Relaxed structures: MgZn2O3

In MgZn2O3, one Zn atom in 16 (site 4 of 4) was replaced by Al, Cd or Hg. All runs used one cell of 48 atoms, in which the atoms and the lattice relaxed.

MgZn2O3 (Pm), relaxed in r2SCAN:
{"group": "Pm", "cell": {"a": 5.558, "b": 3.232, "c": 7.883, "beta": 90.45}, "sites": [["Mg", "1a", 0.3341, 0, 0.666], ["Mg", "1a", 0.9978, 0, 0], ["O", "1a", 0.0003, 0, 0.2491], ["O", "1a", 0.3299, 0, 0.9153], ["O", "1a", 0.6665, 0, 0.5839], ["O", "1b", 0.1701, 0.5, 0.5848], ["O", "1b", 0.4996, 0.5, 0.2499], ["O", "1b", 0.8345, 0.5, 0.9174], ["Zn", "1a", 0.6677, 0, 0.3338], ["Zn", "1b", 0.1651, 0.5, 0.3351], ["Zn", "1b", 0.4991, 0.5, 0.9986], ["Zn", "1b", 0.8354, 0.5, 0.6661]]}

MgZn2O3 (Pm), relaxed in PBEsol:
{"group": "Pm", "cell": {"a": 5.552, "b": 3.236, "c": 7.882, "beta": 90.6}, "sites": [["Mg", "1a", 0.3347, 0, 0.6658], ["Mg", "1a", 0.9971, 0, 0.0001], ["O", "1a", 0.0003, 0, 0.2498], ["O", "1a", 0.3302, 0, 0.9158], ["O", "1a", 0.6679, 0, 0.5835], ["O", "1b", 0.1699, 0.5, 0.5846], ["O", "1b", 0.4996, 0.5, 0.25], ["O", "1b", 0.8332, 0.5, 0.9168], ["Zn", "1a", 0.6676, 0, 0.3337], ["Zn", "1b", 0.165, 0.5, 0.3353], ["Zn", "1b", 0.4987, 0.5, 0.9987], ["Zn", "1b", 0.8359, 0.5, 0.6658]]}

Al substituting for Zn (site 4 of 4) in MgZn2O3 (Pm), 1 in 16, relaxed in r2SCAN:
48
Lattice="5.5573 6.4615 0.0168 5.5573 -6.4615 0.0168 5.5336 0 -7.8695" pbc="T T T"
Mg 11.092 0.01 -7.84
Mg 11.092 3.221 -7.84
O 11.116 -3.222 -5.892
O 8.309 -1.632 -5.9
O 13.866 -1.599 -5.883
O 5.559 -0.009 -5.909
O 13.871 1.615 -5.879
O 11.003 0.15 -5.831
O 8.487 1.615 -5.83
O 11.003 3.081 -5.831
Zn 10.183 -4.846 -5.212
Zn 7.393 -3.24 -5.22
Zn 10.168 -1.632 -5.211
Zn 7.398 -0.012 -5.223
Zn 12.95 0.009 -5.204
Al 10.174 1.615 -5.218
Zn 7.398 3.243 -5.223
Zn 10.168 4.862 -5.211
O 10.156 1.615 -3.429
O 7.385 -3.223 -3.253
O 4.603 -1.618 -3.268
O 10.161 -1.613 -3.251
O 7.408 0.012 -3.259
O 4.589 1.615 -3.26
O 7.408 3.219 -3.259
O 12.942 -0.008 -3.236
Zn 6.487 -4.846 -2.61
Mg 9.246 -3.227 -2.603
Zn 6.463 -1.594 -2.597
Mg 3.689 -0.004 -2.62
Mg 9.255 0 -2.624
Zn 6.45 1.615 -2.602
Mg 9.255 3.23 -2.624
Zn 6.463 4.825 -2.597
O 3.743 -3.249 -0.688
O 9.3 0.018 -0.672
O 6.481 -4.846 -0.632
O 6.468 -1.595 -0.609
O 3.717 -0.004 -0.65
O 6.466 1.615 -0.616
O 3.717 3.235 -0.65
O 6.468 4.826 -0.609
Mg 5.577 -3.226 0.013
Zn 2.79 -1.639 -0.018
Zn 8.348 -1.592 -0.001
Mg 0.02 -0.005 -0.004
Zn 2.792 1.615 -0.007
Zn 8.342 1.615 0.008

Al substituting for Zn (site 4 of 4) in MgZn2O3 (Pm), 1 in 16, relaxed in PBEsol:
48
Lattice="5.5512 6.468 0.0209 5.5512 -6.468 0.0209 5.5218 0 -7.8674" pbc="T T T"
Mg 11.081 0.008 -7.835
Mg 11.081 3.226 -7.835
O 11.099 -3.225 -5.879
O 8.295 -1.634 -5.895
O 13.846 -1.6 -5.874
O 5.548 -0.009 -5.9
O 13.853 1.617 -5.87
O 10.99 0.143 -5.823
O 8.464 1.617 -5.828
O 10.99 3.091 -5.823
Zn 10.17 -4.851 -5.204
Zn 7.381 -3.245 -5.217
Zn 10.153 -1.633 -5.203
Zn 7.387 -0.013 -5.217
Zn 12.932 0.011 -5.196
Al 10.159 1.617 -5.21
Zn 7.387 3.247 -5.217
Zn 10.153 4.867 -5.203
O 10.142 1.617 -3.415
O 7.366 -3.226 -3.253
O 4.597 -1.62 -3.268
O 7.389 0.012 -3.257
O 4.583 1.617 -3.26
O 7.389 3.222 -3.257
O 10.148 -1.614 -3.247
O 12.917 -0.008 -3.232
Zn 6.475 -4.851 -2.608
Mg 9.23 -3.23 -2.599
Zn 6.451 -1.597 -2.596
Mg 3.679 -0.004 -2.62
Mg 9.239 0 -2.615
Zn 6.439 1.617 -2.6
Mg 9.239 3.234 -2.615
Zn 6.451 4.831 -2.596
O 3.736 -3.252 -0.678
O 9.287 0.018 -0.657
O 6.481 -4.851 -0.633
O 6.468 -1.599 -0.611
O 3.711 -0.005 -0.644
O 6.466 1.617 -0.617
O 3.711 3.239 -0.644
O 6.468 4.833 -0.611
Mg 5.576 -3.23 0.019
Zn 2.79 -1.639 -0.015
Zn 8.341 -1.595 0.006
Mg 0.025 -0.004 -0.002
Zn 2.793 1.617 -0.006
Zn 8.335 1.617 0.015

Cd substituting for Zn (site 4 of 4) in MgZn2O3 (Pm), 1 in 16, relaxed in r2SCAN:
48
Lattice="5.5805 6.4929 0.0218 5.5805 -6.4929 0.0218 5.5497 0 -7.9013" pbc="T T T"
Mg 11.132 -3.253 -7.871
Zn 13.922 -1.655 -7.865
Zn 8.341 -1.591 -7.887
Mg 5.551 0.006 -7.893
Zn 13.924 1.623 -7.867
O 11.237 -0.144 -5.98
O 8.185 1.623 -5.969
O 11.237 3.39 -5.98
O 11.105 -3.258 -5.904
O 8.367 -1.582 -5.905
O 5.524 0.012 -5.926
O 13.924 1.623 -5.883
O 8.367 4.828 -5.905
Zn 7.466 -3.219 -5.26
Zn 10.208 -4.87 -5.222
Zn 10.221 -1.642 -5.22
Zn 7.367 -0.01 -5.241
Zn 13.046 -0.027 -5.238
Cd 10.228 1.623 -5.234
Zn 7.367 3.257 -5.241
Zn 10.221 4.888 -5.22
O 7.438 -3.257 -3.282
O 4.613 -1.633 -3.267
O 7.421 -0.007 -3.264
O 13.019 0.01 -3.261
O 4.623 1.623 -3.271
O 7.421 3.253 -3.264
O 10.193 -1.614 -3.245
O 10.185 1.623 -3.072
Zn 6.507 -4.87 -2.596
Mg 9.292 -3.248 -2.615
Zn 6.489 -1.646 -2.637
Mg 3.711 0.002 -2.637
Mg 9.262 -0.019 -2.556
Zn 6.491 1.623 -2.627
Mg 9.262 3.265 -2.556
Zn 6.489 4.892 -2.637
O 6.515 -1.66 -0.658
O 3.752 0.008 -0.666
O 3.752 3.238 -0.666
O 6.515 4.906 -0.658
O 6.491 -4.87 -0.625
O 3.715 -3.227 -0.614
O 9.296 -0.02 -0.592
O 6.509 1.623 -0.639
Mg 5.622 -0.028 -0.027
Zn 2.784 1.623 -0.032
Mg 5.622 3.275 -0.027

Cd substituting for Zn (site 4 of 4) in MgZn2O3 (Pm), 1 in 16, relaxed in PBEsol:
48
Lattice="5.5753 6.4998 0.0285 5.5753 -6.4998 0.0285 5.535 0 -7.8915" pbc="T T T"
Mg 11.117 -3.256 -7.854
Zn 8.327 -1.595 -7.874
Mg 5.542 0.006 -7.883
Zn 13.902 -1.655 -7.845
Zn 13.905 1.625 -7.848
O 11.216 -0.142 -5.957
O 8.172 1.625 -5.956
O 11.216 3.392 -5.957
O 8.329 -4.875 -5.892
O 11.088 -3.261 -5.883
O 8.351 -1.586 -5.892
O 5.512 0.012 -5.911
O 8.351 4.835 -5.892
Zn 10.193 -4.875 -5.207
Zn 7.451 -3.225 -5.248
Zn 10.204 -1.643 -5.204
Zn 7.355 -0.011 -5.23
Zn 13.026 -0.025 -5.22
Cd 10.21 1.625 -5.221
Zn 7.355 3.261 -5.23
Zn 10.204 4.893 -5.204
O 7.42 -3.26 -3.275
O 4.606 -1.634 -3.261
O 7.403 -0.007 -3.257
O 4.616 1.625 -3.265
O 7.403 3.257 -3.257
O 10.182 -1.616 -3.233
O 12.995 0.01 -3.246
O 10.174 1.625 -3.064
Zn 6.496 -4.875 -2.59
Mg 9.276 -3.251 -2.604
Zn 6.477 -1.647 -2.629
Mg 3.701 0.002 -2.632
Zn 6.479 1.625 -2.621
Zn 6.477 4.896 -2.629
Mg 9.247 -0.018 -2.548
Mg 9.247 3.268 -2.548
O 6.515 -1.66 -0.653
O 3.745 0.008 -0.656
O 3.745 3.242 -0.656
O 6.515 4.91 -0.653
O 6.491 -4.875 -0.621
O 3.71 -3.231 -0.606
O 9.286 -0.019 -0.578
O 6.509 1.625 -0.635
Mg 5.62 -0.026 -0.019
Zn 2.785 1.625 -0.029
Mg 5.62 3.276 -0.019

Hg substituting for Zn (site 4 of 4) in MgZn2O3 (Pm), 1 in 16, relaxed in r2SCAN:
48
Lattice="5.587 6.5016 0.0258 5.587 -6.5016 0.0258 5.5506 0 -7.9035" pbc="T T T"
Mg 11.135 -6.495 -7.871
Mg 11.135 -3.257 -7.871
Zn 13.928 -1.66 -7.86
Zn 8.341 -1.591 -7.886
O 11.279 -0.194 -5.993
O 8.131 1.625 -5.986
O 11.279 3.445 -5.993
O 8.352 -4.876 -5.906
O 11.106 -3.264 -5.902
O 8.376 -1.579 -5.903
O 5.519 0.013 -5.928
O 8.376 4.829 -5.903
Zn 7.487 -3.225 -5.256
Zn 10.218 -4.876 -5.22
Zn 10.223 -1.65 -5.212
Zn 7.36 -0.021 -5.238
Zn 13.074 -0.026 -5.23
Hg 10.233 1.625 -5.233
Zn 7.36 3.272 -5.238
Zn 10.223 4.901 -5.212
O 7.45 -3.261 -3.28
O 4.617 -1.634 -3.263
O 7.425 -0.009 -3.261
O 13.037 0.01 -3.254
O 4.628 1.625 -3.269
O 7.425 3.26 -3.261
O 10.204 -1.617 -3.238
O 10.199 1.625 -3.008
Zn 6.526 -4.876 -2.59
Mg 9.304 -3.253 -2.609
Zn 6.495 -1.652 -2.635
Mg 3.717 0.002 -2.635
Mg 9.266 -0.026 -2.551
Zn 6.498 1.625 -2.628
Mg 9.266 3.277 -2.551
Zn 6.495 4.902 -2.635
O 6.522 -1.665 -0.658
O 3.756 0.009 -0.664
O 3.756 3.242 -0.664
O 6.522 4.916 -0.658
O 6.495 -4.876 -0.621
O 3.714 -3.227 -0.609
O 9.301 -0.024 -0.583
O 6.518 1.625 -0.638
Mg 5.629 -0.027 -0.031
Zn 2.785 1.625 -0.041
Zn 8.385 1.625 0.036
Mg 5.629 3.278 -0.031

Hg substituting for Zn (site 4 of 4) in MgZn2O3 (Pm), 1 in 16, relaxed in PBEsol:
48
Lattice="5.5821 6.5088 0.0328 5.5821 -6.5088 0.0328 5.5356 0 -7.8923" pbc="T T T"
Mg 11.12 -3.26 -7.852
Zn 8.326 -1.595 -7.872
Mg 5.538 0.006 -7.885
Zn 13.908 -1.66 -7.839
O 11.259 -0.192 -5.966
O 8.117 1.627 -5.972
O 11.259 3.446 -5.966
O 8.337 -4.882 -5.892
O 11.089 -3.267 -5.879
O 8.36 -1.583 -5.889
O 5.507 0.013 -5.912
O 8.36 4.837 -5.889
Zn 10.203 -4.882 -5.202
Zn 7.472 -3.231 -5.242
Zn 10.206 -1.652 -5.194
Zn 7.348 -0.023 -5.226
Zn 13.054 -0.024 -5.209
Hg 10.215 1.627 -5.222
Zn 7.348 3.277 -5.226
Zn 10.206 4.907 -5.194
O 7.433 -3.263 -3.27
O 4.611 -1.635 -3.257
O 7.407 -0.008 -3.254
O 4.621 1.627 -3.263
O 7.407 3.263 -3.254
O 10.193 -1.619 -3.224
O 13.015 0.009 -3.237
O 10.191 1.627 -3.001
Zn 6.517 -4.882 -2.585
Mg 9.29 -3.257 -2.596
Zn 6.484 -1.652 -2.626
Mg 3.707 0.002 -2.629
Zn 6.487 1.627 -2.62
Zn 6.484 4.907 -2.626
Mg 9.252 -0.025 -2.542
Mg 9.252 3.279 -2.542
O 6.522 -1.664 -0.652
O 3.749 0.008 -0.653
O 3.749 3.246 -0.653
O 6.522 4.919 -0.652
O 6.496 -4.882 -0.617
O 3.709 -3.232 -0.602
O 9.292 -0.023 -0.569
O 6.519 1.627 -0.634
Mg 5.627 -0.024 -0.021
Zn 2.786 1.627 -0.037
Zn 8.381 1.627 0.046
Mg 5.627 3.279 -0.021
